Relaxed structures from a DFT study of interstitial Si in Pb2ZrTiO6 (R3m)

They can include metastable forms and reference structures, such as a clean host or a free molecule. Learned potentials proposed many of the starting structures, and made any amorphous part.

A periodic cell (O36Pb12SiTi6Zr6, charge +2), relaxed in r2SCAN:
61
Lattice="5.7339 -6.621 -4.7477 -2.867 8.2762 -4.7477 5.7339 6.621 4.7477" pbc="T T T"
O 4.236 2.444 -7.514
Ti 2.963 1.683 -6.339
Si 1.091 4.04 -6.174
O 2.582 3.457 -5.403
O 1.33 5.593 -5.393
O 4.266 5.909 -5.253
O 5.761 -1.622 -5.233
O 4.215 0.891 -5.199
O 7.1 5.721 -5.234
Pb 2.866 -1.412 -5.001
Pb 5.917 3.469 -4.841
Zr 5.721 0.115 -3.867
Zr 2.894 4.964 -3.892
Zr 8.67 5.137 -3.873
O 7.262 -0.857 -2.867
O 4.424 4.118 -2.899
O 7.186 4.066 -2.86
O 2.619 6.696 -2.926
O 4.216 8.939 -2.926
Pb 6.196 -3.001 -2.836
O 4.207 -0.847 -2.838
O 5.835 1.783 -2.784
O 1.504 9.087 -2.803
O 1.432 3.959 -2.743
O -1.333 4.278 -2.744
O 8.425 6.794 -2.744
Pb 8.456 1.875 -2.58
O 7.103 9.348 -2.572
Pb 2.808 1.771 -2.542
Pb 0.138 6.665 -2.495
Pb 5.79 6.708 -2.454
O 0.468 1.339 -2.318
Ti 2.832 -1.518 -1.599
Ti 2.852 8.308 -1.591
Ti 8.677 -1.623 -1.484
Ti 5.693 3.375 -1.501
Ti 0.069 3.394 -1.425
O 2.792 0.034 -0.556
O 10.029 2.503 -0.576
O 5.76 4.997 -0.58
O 4.188 7.249 -0.646
O 1.407 7.481 -0.559
O 4.2 12.581 -0.576
O 8.632 0 -0.52
O 4.271 2.582 -0.525
O 7.138 2.571 -0.471
O 2.974 9.883 -0.487
O 7.177 7.442 -0.441
Pb 0.13 0.255 -0.31
O 1.348 2.611 -0.238
Pb 5.848 -0.057 -0.119
Pb 2.953 5.118 -0.141
Pb 5.275 9.53 0.252
Zr 8.561 1.67 0.69
Zr 2.946 1.698 0.87
Zr 5.745 6.667 0.882
O 7.271 5.489 1.768
O 4.292 5.657 1.941
O 2.816 3.378 2.018
O 8.724 3.207 2.148
Pb 5.814 3.454 2.25

A periodic cell (O36Pb12SiTi6Zr6, charge +4), relaxed in r2SCAN:
61
Lattice="5.7339 -6.621 -4.7477 -2.867 8.2762 -4.7477 5.7339 6.621 4.7477" pbc="T T T"
O 4.185 2.452 -7.571
O 1.397 2.729 -7.358
Si 1.371 4.12 -6.396
Ti 2.948 1.612 -6.301
O 2.574 3.411 -5.402
O 1.376 5.527 -5.416
O 7.135 5.68 -5.322
O 4.317 5.791 -5.277
O 5.68 -1.697 -5.154
O 4.233 0.835 -5.236
Pb 3.083 -1.501 -4.872
Pb 5.851 3.483 -4.864
Zr 5.782 0.129 -3.852
Zr 2.897 5.002 -3.881
Zr 8.596 5.102 -3.871
O 4.267 3.999 -2.855
O 2.71 6.723 -2.879
O 8.395 6.849 -2.861
O 4.166 9.037 -2.865
Pb 6.286 -2.927 -2.835
O 7.224 -0.871 -2.784
O 4.206 -0.849 -2.824
O 5.701 1.792 -2.785
O 1.287 4.107 -2.792
O 7.003 4.205 -2.848
O 1.475 9.075 -2.756
O 3.054 -3.42 -2.614
Pb 3.058 1.833 -2.499
Pb 8.746 1.799 -2.541
Pb 0.224 6.706 -2.484
Pb 5.806 6.695 -2.436
Ti 8.694 -1.599 -1.479
Ti 2.819 -1.544 -1.534
Ti 5.761 3.369 -1.524
Ti 2.896 8.346 -1.491
Ti 0.064 3.369 -1.44
O 5.57 5.002 -0.56
O 1.365 2.427 -0.477
O 10.027 2.442 -0.519
O 4.284 2.485 -0.541
O 7.133 2.582 -0.49
O 1.424 7.441 -0.542
O 7.188 7.395 -0.518
O 4.264 7.46 -0.487
O 4.267 12.45 -0.519
O 2.905 -0.075 -0.446
O 8.676 -0.051 -0.433
O 2.891 9.908 -0.431
Pb 3.073 5.102 -0.158
Pb 5.745 0.017 -0.068
Pb 0.096 0.23 -0.141
Pb 5.42 9.815 0.202
Zr 8.488 1.649 0.711
Zr 2.938 1.653 0.873
Zr 5.822 6.602 0.852
O 2.791 3.425 1.88
O 7.24 5.575 1.905
O 4.261 5.703 1.939
O 5.594 8.349 1.919
O 4.259 10.685 1.977
Pb 5.776 3.401 2.295

A periodic cell (O36Pb12SiTi6Zr6), relaxed in r2SCAN:
61
Lattice="5.7339 -6.621 -4.7477 -2.867 8.2762 -4.7477 5.7339 6.621 4.7477" pbc="T T T"
O 4.25 2.472 -7.497
O 1.448 2.717 -7.229
Ti 3.021 1.62 -6.253
Si 1.227 4.14 -6.323
O 4.416 0.691 -5.364
O 4.321 5.831 -5.28
O 7.145 5.762 -5.264
O 5.803 -1.675 -5.241
O 1.274 6.274 -5.059
O 1.647 0.791 -5.014
O 3.225 3.01 -4.938
Pb 5.669 3.459 -4.87
Zr 2.677 4.903 -4.169
Zr 5.695 0.053 -3.863
Zr 8.613 5.128 -3.881
O 2.932 6.642 -2.952
Pb 6.187 -3.041 -2.871
O 5.832 1.801 -2.863
O 1.468 8.913 -2.877
O 7.296 -0.818 -2.836
O 4.157 -0.731 -2.807
O 1.379 3.958 -2.826
O 7.192 4.063 -2.834
O 4.442 4.224 -2.845
O 4.237 9.035 -2.826
Pb 2.756 1.793 -2.695
Pb 5.395 6.515 -2.662
O 8.505 6.727 -2.703
O 3.066 -3.314 -2.609
Pb 8.36 1.97 -2.622
Pb 0.123 6.696 -2.516
O 0.314 1.387 -2.328
Ti 2.857 8.329 -1.574
Ti 8.669 -1.598 -1.506
Ti 2.779 -1.438 -1.494
Ti 0.015 3.359 -1.455
Ti 5.64 3.408 -1.531
O 2.58 0.183 -0.604
O 5.821 5 -0.561
O 4.202 7.213 -0.645
O 1.489 7.351 -0.581
O 4.218 12.538 -0.556
O 4.355 2.548 -0.479
O 7.201 2.562 -0.515
O 2.95 9.826 -0.461
O 8.65 -0.036 -0.431
O 10.083 2.477 -0.45
Pb 0.076 0.288 -0.279
O 1.371 2.617 -0.276
Pb 2.836 5.201 -0.242
Pb 8.455 5.17 -0.246
Pb 5.715 -0.114 -0.102
Pb 5.401 9.599 0.17
Zr 8.52 1.653 0.707
Zr 2.928 1.724 0.836
Zr 5.712 6.732 0.83
O 7.177 5.504 1.797
O 4.297 5.652 1.922
O 2.86 3.355 2.031
O 4.353 10.739 1.969
Pb 5.747 3.583 2.221

A periodic cell (O36Pb12SiTi6Zr6, charge +1, atomic moments summing to 0.7 μB), relaxed in r2SCAN:
61
Lattice="5.7339 -6.621 -4.7477 -2.867 8.2762 -4.7477 5.7339 6.621 4.7477" pbc="T T T"
O 4.266 2.394 -7.542
O 1.489 2.701 -7.253
Si 1.296 4.109 -6.368
Ti 3.027 1.616 -6.261
O 4.391 0.669 -5.346
O 4.318 5.845 -5.267
O 7.143 5.751 -5.265
O 5.804 -1.692 -5.183
O 1.635 0.799 -5
O 3.21 3.049 -4.998
O 1.312 6.301 -5.009
Pb 5.683 3.492 -4.891
Zr 2.71 4.932 -4.124
Zr 5.692 0.066 -3.855
Zr 8.586 5.139 -3.867
Pb 6.228 -3.015 -2.919
O 4.424 4.204 -2.86
O 2.97 6.632 -2.868
O 1.473 8.901 -2.886
O 4.167 -0.787 -2.804
O 7.284 -0.843 -2.831
O 5.817 1.791 -2.84
O 1.381 4.014 -2.805
O 7.173 4.052 -2.843
O 4.24 9.041 -2.817
Pb 2.72 1.829 -2.748
O 8.461 6.727 -2.702
O 3.064 -3.361 -2.58
Pb 8.351 1.961 -2.624
Pb 5.437 6.545 -2.625
O 0.176 1.536 -2.54
Pb 0.126 6.722 -2.538
Ti 2.852 8.328 -1.565
Ti 8.673 -1.59 -1.508
Ti 2.815 -1.454 -1.478
Ti 5.625 3.389 -1.548
Ti -0.015 3.383 -1.45
O 2.573 0.168 -0.638
O 5.791 5.007 -0.59
O 1.499 7.351 -0.559
O 4.34 2.545 -0.492
O 7.188 2.565 -0.515
O 4.265 7.34 -0.54
O 2.902 9.858 -0.488
O 4.275 12.458 -0.513
O 8.658 -0.036 -0.433
O 10.081 2.477 -0.432
Pb 0.084 0.329 -0.294
O 1.336 2.549 -0.315
Pb 2.85 5.232 -0.264
Pb 8.516 5.175 -0.249
Pb 5.75 -0.109 -0.111
Pb 5.339 9.687 0.159
Zr 8.502 1.658 0.697
Zr 2.942 1.708 0.818
Zr 5.748 6.613 0.842
O 7.173 5.48 1.845
O 4.291 5.62 1.928
O 2.831 3.328 2.026
O 4.326 10.74 2.017
Pb 5.765 3.502 2.283

A periodic cell (O36Pb12SiTi6Zr6, charge +3, atomic moments summing to 0.7 μB), relaxed in r2SCAN:
61
Lattice="5.7339 -6.621 -4.7477 -2.867 8.2762 -4.7477 5.7339 6.621 4.7477" pbc="T T T"
O 4.209 2.429 -7.562
O 1.425 2.732 -7.371
Ti 2.954 1.626 -6.305
Si 1.28 4.065 -6.287
O 2.625 3.42 -5.402
O 1.406 5.562 -5.411
O 7.143 5.701 -5.311
O 4.222 0.818 -5.232
O 4.35 5.818 -5.245
O 5.678 -1.698 -5.131
Pb 3.145 -1.564 -4.919
Pb 5.856 3.511 -4.873
Zr 5.788 0.122 -3.855
Zr 2.907 5.004 -3.896
Zr 8.614 5.113 -3.856
Pb 6.225 -2.953 -2.9
O 4.285 4.015 -2.859
O 7.016 4.176 -2.856
O 2.697 6.727 -2.899
O 4.192 9.022 -2.857
O 7.24 -0.851 -2.781
O 4.217 -0.843 -2.824
O 5.678 1.789 -2.79
O 1.321 4.135 -2.752
O 8.389 6.838 -2.839
O 1.49 9.069 -2.811
O 3.075 -3.403 -2.626
Pb 3.082 1.82 -2.513
Pb 8.769 1.797 -2.525
Pb 0.181 6.654 -2.507
Pb 5.808 6.717 -2.43
Ti 8.666 -1.6 -1.474
Ti 2.838 -1.55 -1.538
Ti 0.089 3.377 -1.509
Ti 5.766 3.379 -1.529
Ti 2.835 8.308 -1.536
O 5.595 5.002 -0.558
O 1.396 7.436 -0.568
O 2.914 -0.058 -0.47
O 8.717 -0.028 -0.45
O 4.275 2.503 -0.546
O 10.015 2.464 -0.508
O 7.126 2.56 -0.501
O 7.149 7.449 -0.517
O 4.246 7.451 -0.496
O 2.831 9.913 -0.488
O 4.289 12.421 -0.51
O 1.348 2.466 -0.416
Pb 0.043 0.288 -0.198
Pb 5.732 0.039 -0.089
Pb 3.096 5.081 -0.135
Pb 5.24 9.681 0.096
Zr 8.497 1.663 0.722
Zr 2.914 1.662 0.868
Zr 5.853 6.606 0.884
O 2.812 3.416 1.907
O 7.245 5.567 1.917
O 4.273 5.695 1.923
O 5.694 8.279 2.073
O 4.253 10.788 2.092
Pb 5.747 3.416 2.306

A periodic cell (O36Pb12SiTi6Zr6, charge +3, atomic moments summing to 0.7 μB), relaxed in r2SCAN:
61
Lattice="5.7339 -6.621 -4.7477 -2.867 8.2762 -4.7477 5.7339 6.621 4.7477" pbc="T T T"
O 4.208 2.525 -7.58
Ti 2.832 1.561 -6.221
O 4.438 0.931 -5.336
O 3.029 3.307 -5.261
O 1.615 5.891 -5.339
O 5.569 -1.674 -5.244
O 4.515 5.782 -5.183
O 1.606 0.78 -5.076
Pb 5.538 3.182 -5.029
Pb 5.697 -6.312 -4.703
Zr 5.804 -0.032 -3.934
Zr 2.83 4.897 -3.869
Zr 8.55 4.886 -3.793
O 4.043 -0.698 -2.928
O 5.615 1.756 -2.864
O 4.385 4.164 -2.828
O 7.047 4.163 -2.761
O 3.045 6.712 -2.849
O 8.701 6.718 -2.788
O 4.182 9.183 -2.807
O 1.376 4.121 -2.728
O 7.234 9.099 -2.721
O 7.077 -0.922 -2.631
Pb 3.001 1.584 -2.564
Pb 5.508 6.471 -2.622
O 1.377 8.944 -2.635
Pb 5.944 -3.475 -2.527
Pb 8.775 1.536 -2.515
Pb -0.171 6.541 -2.54
Ti 8.572 -1.648 -1.661
Ti 5.743 3.274 -1.655
Ti 3.152 -1.641 -1.573
Ti 0.064 3.292 -1.566
Ti 2.789 8.237 -1.48
O 1.86 12.693 -0.756
O 4.162 2.563 -0.64
O 4.423 7.55 -0.613
O 2.906 -0.029 -0.541
O 8.578 0.005 -0.491
O 1.317 2.441 -0.466
O 9.975 2.508 -0.531
O 5.569 4.954 -0.504
O 4.396 12.386 -0.52
O 7.039 2.528 -0.439
O 1.582 7.32 -0.399
O 2.945 9.858 -0.409
Pb 3.02 4.819 -0.256
Pb 6.03 -0.245 -0.238
Pb 8.778 4.793 -0.232
Pb 5.456 9.816 -0.223
Zr 5.686 6.637 0.739
Zr 2.886 1.548 0.804
Zr 8.644 1.666 0.895
Pb 5.62 2.678 1.48
O 4.047 5.897 1.799
O 2.859 3.397 1.908
O 8.638 3.494 1.882
O 5.565 8.409 1.88
O 4.372 10.81 1.944
O 6.835 5.695 2.289
Si 6.124 4.502 3.128

A periodic cell (O36Pb12SiTi6Zr6), relaxed in r2SCAN:
61
Lattice="5.7339 -6.621 -4.7477 -2.867 8.2762 -4.7477 5.7339 6.621 4.7477" pbc="T T T"
O 3.303 0.186 -7.626
O 4.19 2.64 -7.605
Ti 2.898 1.622 -6.299
O 4.419 5.525 -5.394
O 1.386 5.657 -5.426
O 5.6 -1.709 -5.267
O 4.358 0.896 -5.305
O 2.9 3.21 -5.265
O 7.203 5.85 -5.329
Pb 5.52 3.33 -4.85
Zr 2.811 4.846 -4.032
Zr 5.625 -0.05 -3.881
Zr 8.532 5.055 -3.818
O 2.794 6.827 -3.555
O 4.162 9.084 -3.118
O 4.054 -0.867 -2.873
O 7.187 3.787 -2.897
O 4.387 4.138 -2.872
O 0.218 1.748 -2.797
O 5.584 1.669 -2.78
O 1.366 4.234 -2.763
O 7.209 8.899 -2.848
O 7.054 -0.993 -2.745
Pb 6.004 -3.333 -2.623
Pb 6.132 6.402 -2.614
Pb 2.783 1.591 -2.45
Pb 8.669 1.796 -2.456
Pb 0.018 6.551 -2.473
Si 3.825 7.572 -2.535
O 1.379 9.081 -2.451
Ti 2.899 -1.719 -1.504
Ti 8.66 -1.667 -1.535
Ti 0.066 3.317 -1.515
Ti 5.726 3.301 -1.545
Ti 2.489 8.544 -0.905
Pb 5.918 0.186 -0.641
O 10.074 2.412 -0.573
O 7.14 2.475 -0.556
O 5.727 5.002 -0.621
O 7.225 7.349 -0.594
O 3.107 10.297 -0.594
O 8.45 -0.072 -0.541
O 2.842 0.023 -0.517
O 4.35 2.491 -0.486
O 1.475 2.557 -0.508
O 4.308 12.557 -0.505
O 1.428 7.153 -0.387
Pb 0.28 0.001 -0.143
Pb 2.858 4.895 -0.084
O 4.16 7.9 -0.06
Pb 5.54 9.936 -0.094
Pb 8.477 4.955 -0.018
Zr 8.743 1.634 0.817
Zr 5.675 6.682 0.818
Zr 3.029 1.605 0.934
O 2.849 3.446 1.799
O 8.442 3.354 1.871
O 7.139 5.727 1.889
O 4.158 5.773 1.856
O 4.359 10.636 1.871
Pb 5.869 3.409 2.235

A periodic cell (O78Pb26SiTi13Zr13, charge +2), relaxed in r2SCAN:
131
Lattice="11.4679 -3.3105 4.7477 8.6009 1.6552 -9.4954 2.867 8.2762 9.4954" pbc="T T T"
O 9.887 2.481 -7.621
Ti 8.632 1.615 -6.321
O 8.312 3.433 -5.419
O 7.142 0.778 -5.294
O 15.723 0.829 -5.253
O 9.941 0.907 -5.256
O 12.847 0.907 -5.28
Pb 11.605 3.308 -4.781
Zr 17.087 -0.073 -4.032
Zr 11.434 0.032 -3.871
Zr 8.606 4.917 -3.848
O 15.672 -1.023 -2.909
O 12.959 -0.81 -2.85
O 11.452 1.767 -2.86
O 10.141 4.12 -2.853
O 12.878 4.021 -2.83
O 7.113 4.031 -2.741
O 18.567 -0.573 -2.601
O 17.311 1.547 -2.641
Pb 8.591 1.606 -2.464
Pb 11.477 6.696 -2.459
Pb 14.282 1.694 -2.428
O 6.06 1.476 -2.271
Ti 14.265 -1.702 -1.585
Si 18.282 0.725 -1.451
Ti 11.447 3.328 -1.483
Ti 17.132 3.429 -1.527
Ti 5.834 3.261 -1.406
O 18.567 2.268 -0.683
O 2.771 0.024 -0.552
O 8.455 0.073 -0.583
O 12.841 2.36 -0.557
O 15.686 2.619 -0.553
O 9.966 7.297 -0.615
O 12.824 7.527 -0.568
O 14.439 -0.06 -0.541
O 10.011 2.49 -0.544
O 4.238 2.585 -0.515
O 11.51 4.929 -0.493
O 17.294 4.938 -0.502
Pb 5.885 -0.019 -0.173
O 7.148 2.705 -0.226
Pb 11.535 0.065 -0.058
Pb 8.635 4.971 -0.028
Pb 14.314 5.053 -0.021
Pb 16.711 -0.444 0.178
Zr 2.947 1.613 0.879
Zr 8.624 1.707 0.919
Zr 14.344 1.732 0.878
Zr 17.243 6.628 0.908
Zr 11.444 6.691 0.865
O 19.872 3.383 1.813
O 11.286 8.5 1.837
O 7.151 0.686 1.931
O 10.117 0.679 1.862
O 12.853 0.702 1.878
O 4.403 0.808 1.935
O 15.841 0.845 1.944
O 2.822 3.389 1.915
O 14.21 3.446 1.897
O 7.256 5.757 1.919
O 9.981 5.762 1.944
O 12.95 5.825 1.893
O 15.66 5.765 1.883
O 18.791 5.837 1.91
O 11.483 -1.63 1.983
O 8.687 3.39 2.009
Pb 8.665 -1.481 2.204
Pb 14.213 -1.531 2.313
Pb 17.271 3.189 2.277
Pb 5.781 3.352 2.323
Pb 11.495 3.497 2.3
Pb 14.567 8.214 2.259
Pb 8.592 8.261 2.321
Ti 5.723 0.044 3.248
Ti 20.06 4.968 3.24
Ti 11.448 0.051 3.259
Ti 8.605 5.007 3.289
Ti 14.329 4.979 3.265
O 9.998 -0.806 4.185
O 5.706 1.674 4.197
O 11.423 1.67 4.199
O 17.155 1.706 4.202
O 4.299 4.128 4.241
O 7.181 4.117 4.221
O 15.699 4.112 4.193
O 12.852 4.222 4.201
O 18.601 4.179 4.192
O 20.207 6.552 4.242
O 14.398 6.659 4.191
O 12.846 -0.808 4.259
O 10.016 4.163 4.269
O 8.612 6.608 4.26
Pb 11.626 -3.193 4.562
Pb 14.524 1.642 4.614
Pb 8.718 1.815 4.636
Pb 17.079 6.583 4.654
Pb 5.762 6.678 4.699
Pb 11.354 6.72 4.695
Zr 17.219 3.298 5.609
Zr 11.481 3.387 5.646
Zr 5.76 3.334 5.663
Zr 8.552 8.379 5.667
O 7.289 2.335 6.595
O 9.957 2.41 6.611
O 12.987 2.415 6.618
O 15.707 2.369 6.631
O 16.955 5.058 6.576
O 10.058 7.314 6.589
O 4.402 7.395 6.599
Pb 11.945 0.268 6.711
O 5.729 5.037 6.71
O 11.451 5.063 6.74
O 7.105 7.37 6.674
O 12.762 7.454 6.668
Pb 14.387 4.948 7.021
Pb 8.665 5.199 7.006
Ti 14.393 1.676 8.04
Ti 5.743 6.622 8.002
Ti 11.495 6.636 8.006
O 18.461 5.524 8.819
O 12.89 0.886 8.945
O 14.359 3.347 8.889
O 15.672 5.846 8.913
O 7.107 5.794 8.993
O 9.944 5.922 8.957
O 12.812 5.843 9.051
Pb 11.513 3.285 9.456
Zr 14.335 4.979 10.376
O 12.888 3.921 11.364
O 8.483 6.669 11.491

A periodic cell (O78Pb26SiTi13Zr13, charge +4), relaxed in r2SCAN:
131
Lattice="11.4679 -3.3105 4.7477 8.6009 1.6552 -9.4954 2.867 8.2762 9.4954" pbc="T T T"
O 9.941 2.461 -7.643
Ti 8.676 1.568 -6.314
O 8.354 3.417 -5.453
O 7.215 0.785 -5.317
O 12.927 0.845 -5.301
O 10.016 0.903 -5.272
O 15.788 0.897 -5.285
Pb 11.608 3.36 -4.806
Zr 17.104 -0.063 -4.074
Zr 11.505 0.053 -3.864
Zr 8.646 4.978 -3.877
O 15.663 -0.878 -2.905
O 11.51 1.783 -2.858
O 10.102 4.049 -2.886
O 12.84 4.115 -2.867
O 12.972 -0.879 -2.837
O 5.685 1.764 -2.847
O 7.079 4.128 -2.831
O 18.63 -0.587 -2.651
O 17.417 1.533 -2.662
Pb 11.568 6.688 -2.46
Pb 8.707 1.71 -2.444
Pb 14.336 1.685 -2.425
Si 18.595 0.804 -1.682
Ti 14.362 -1.631 -1.514
Ti 5.814 3.335 -1.46
Ti 11.5 3.355 -1.506
Ti 17.149 3.416 -1.528
O 18.61 2.215 -0.708
O 2.827 0.017 -0.565
O 4.309 2.511 -0.554
O 10.048 2.499 -0.572
O 12.903 2.47 -0.572
O 15.771 2.525 -0.551
O 10.022 7.342 -0.617
O 12.909 7.484 -0.563
O 8.602 0.024 -0.54
O 14.4 0.013 -0.533
O 7.172 2.486 -0.535
O 17.282 4.916 -0.492
O 11.487 4.967 -0.535
Pb 8.714 5.036 -0.065
Pb 5.877 0.004 -0.048
Pb 11.535 0.035 -0.04
Pb 14.365 5.079 -0.011
Pb 16.867 -0.123 0.151
Zr 2.967 1.621 0.87
Zr 8.65 1.709 0.881
Zr 14.304 1.759 0.886
Zr 11.492 6.684 0.857
O 19.973 3.416 1.807
O 11.333 8.49 1.823
O 11.464 -1.568 1.918
O 10.099 0.732 1.899
O 4.418 0.782 1.909
O 7.116 0.787 1.884
O 12.807 0.804 1.889
O 15.792 0.773 1.904
O 2.864 3.418 1.87
O 8.616 3.423 1.914
O 14.301 3.463 1.921
O 7.285 5.751 1.914
O 9.992 5.762 1.902
O 12.977 5.798 1.888
O 15.69 5.813 1.904
O 18.77 5.778 1.93
Pb 8.808 -1.498 2.169
Pb 14.384 -1.591 2.334
Pb 5.86 3.346 2.309
Pb 17.335 3.318 2.29
Pb 11.546 3.472 2.297
Pb 14.581 8.244 2.266
Pb 8.634 8.287 2.323
Ti 5.77 0.052 3.249
Ti 8.631 4.998 3.244
Ti 20.113 4.97 3.228
Ti 11.503 0.049 3.253
Ti 14.369 5.003 3.269
O 10.045 -0.833 4.167
O 12.885 -0.813 4.239
O 5.695 1.685 4.184
O 17.151 1.674 4.205
O 7.221 4.103 4.203
O 10.033 4.112 4.2
O 18.654 4.119 4.173
O 4.358 4.165 4.221
O 12.887 4.208 4.188
O 15.761 4.165 4.227
O 8.589 6.629 4.202
O 14.355 6.664 4.2
O 11.447 1.643 4.25
O 20.184 6.549 4.258
Pb 11.67 -3.204 4.575
Pb 14.573 1.744 4.611
Pb 8.783 1.807 4.609
Pb 5.808 6.647 4.732
Pb 17.129 6.592 4.705
Pb 11.556 6.684 4.713
Zr 5.806 3.32 5.644
Zr 17.273 3.332 5.645
Zr 11.489 3.409 5.631
Zr 8.665 8.275 5.623
Pb 12.075 0.353 6.627
O 7.288 2.289 6.613
O 9.969 2.441 6.62
O 12.999 2.419 6.604
O 15.72 2.43 6.627
O 4.415 7.373 6.633
O 7.133 7.38 6.649
O 12.816 7.455 6.641
O 5.777 5.05 6.664
O 11.488 5.102 6.67
O 17.194 5.07 6.66
O 10.106 7.369 6.667
Pb 14.442 5.042 7.055
Pb 8.72 5.147 7.055
Ti 14.455 1.71 8.046
Ti 5.805 6.621 7.996
Ti 11.538 6.664 8.016
O 12.952 0.858 8.913
O 14.374 3.347 8.92
O 15.79 5.824 8.941
O 7.184 5.786 8.961
O 10.051 5.832 8.959
O 12.919 5.819 8.973
O 18.67 5.855 8.959
Pb 11.576 3.376 9.443
Zr 8.69 4.983 10.407
Zr 14.402 4.981 10.379
O 12.869 4.045 11.366
O 8.56 6.736 11.399

A periodic cell (O78Pb26SiTi13Zr13), relaxed in r2SCAN:
131
Lattice="11.4679 -3.3105 4.7477 8.6009 1.6552 -9.4954 2.867 8.2762 9.4954" pbc="T T T"
O 9.915 2.44 -7.615
Ti 8.695 1.538 -6.234
O 10.044 0.538 -5.447
O 7.199 0.724 -5.31
O 12.907 0.863 -5.281
O 15.782 0.895 -5.227
O 8.897 2.932 -4.984
Pb 11.383 3.349 -4.796
Zr 17.104 -0.097 -4.05
Zr 11.445 0.001 -3.887
O 15.71 -0.917 -2.854
O 12.979 -0.831 -2.859
O 11.298 1.776 -2.934
O 12.857 4.004 -2.852
O 10.132 4.225 -2.899
O 7.111 3.981 -2.814
O 18.627 -0.592 -2.565
O 17.339 1.627 -2.641
Pb 11.104 6.437 -2.603
Pb 14.337 1.733 -2.462
Pb 8.639 1.769 -2.529
O 5.882 1.5 -2.345
Ti 14.285 -1.695 -1.571
Si 18.4 0.811 -1.617
Ti 11.448 3.321 -1.52
Ti 17.11 3.526 -1.482
Ti 5.765 3.269 -1.429
O 8.505 0.026 -0.569
O 2.803 0.081 -0.609
O 12.831 2.376 -0.617
O 10.003 2.514 -0.576
O 15.634 2.646 -0.591
O 9.982 7.321 -0.624
O 14.435 -0.047 -0.537
O 4.248 2.595 -0.485
O 11.506 4.946 -0.542
O 12.875 7.618 -0.473
O 7.143 2.646 -0.308
O 18.429 2.941 -0.269
Pb 5.825 0.009 -0.178
Pb 11.485 -0.007 -0.065
Pb 8.565 5.035 -0.097
Pb 14.36 4.978 -0.06
Pb 16.839 -0.355 0.131
Zr 19.872 1.552 0.6
Zr 11.457 6.621 0.839
Zr 2.926 1.594 0.872
Zr 8.607 1.731 0.865
Zr 14.317 1.679 0.856
O 10.088 0.652 1.824
O 20.155 3.322 1.794
O 18.676 5.615 1.848
O 15.655 5.775 1.844
O 11.256 8.461 1.763
O 11.566 -1.578 1.886
O 7.191 0.686 1.92
O 4.45 0.785 1.876
O 12.795 0.805 1.856
O 15.845 0.819 1.91
O 2.928 3.381 1.905
O 14.249 3.444 1.851
O 7.24 5.721 1.902
O 9.937 5.784 1.89
O 12.97 5.878 1.949
O 8.713 3.363 2.016
Pb 8.591 -1.371 2.16
Pb 17.255 3.254 2.249
Pb 14.437 8.092 2.25
Pb 14.175 -1.667 2.29
Pb 5.688 3.33 2.303
Pb 11.45 3.358 2.327
Pb 8.636 8.207 2.294
Ti 5.692 0.033 3.246
Ti 11.449 0.015 3.231
Ti 20.065 4.946 3.203
Ti 14.325 4.93 3.251
Ti 8.588 4.991 3.259
O 5.77 1.693 4.143
O 11.406 1.685 4.133
O 15.76 4.099 4.149
O 10.035 -0.848 4.17
O 12.903 -0.788 4.173
O 17.157 1.671 4.205
O 18.663 4.034 4.151
O 7.215 4.104 4.238
O 4.302 4.161 4.221
O 10.057 4.189 4.229
O 12.892 4.164 4.189
O 8.61 6.606 4.216
O 14.508 6.576 4.214
O 20.107 6.507 4.276
Pb 14.48 1.594 4.624
Pb 8.536 1.823 4.608
Pb 11.376 6.626 4.687
Pb 17.062 6.593 4.659
Pb 5.76 6.765 4.671
Zr 11.439 3.35 5.642
Zr 17.197 3.304 5.599
Zr 5.69 3.359 5.641
Zr 8.587 8.374 5.65
O 7.214 2.302 6.524
O 17.112 5.08 6.545
Pb 11.909 0.212 6.634
O 15.692 2.408 6.632
O 12.993 2.455 6.628
O 10.072 7.311 6.596
O 7.113 7.362 6.606
O 12.794 7.414 6.629
O 4.437 7.471 6.589
O 9.92 2.454 6.655
O 11.531 5.051 6.684
O 5.792 5.021 6.766
Pb 14.232 4.979 7.041
Pb 8.541 5.201 6.992
Ti 14.368 1.695 7.999
Ti 5.697 6.596 7.986
Ti 11.466 6.661 7.995
O 8.342 3.512 8.834
O 12.898 0.81 8.869
O 14.306 3.324 8.932
O 18.492 5.558 8.861
O 15.726 5.791 8.895
O 10.012 5.849 8.954
O 12.9 5.882 8.974
O 7.165 5.982 9
Pb 3.019 8.213 9.35
Pb 11.419 3.209 9.432
Zr 8.627 5.012 10.382
Zr 14.293 4.95 10.375
O 12.815 4.067 11.412
O 8.63 6.672 11.497
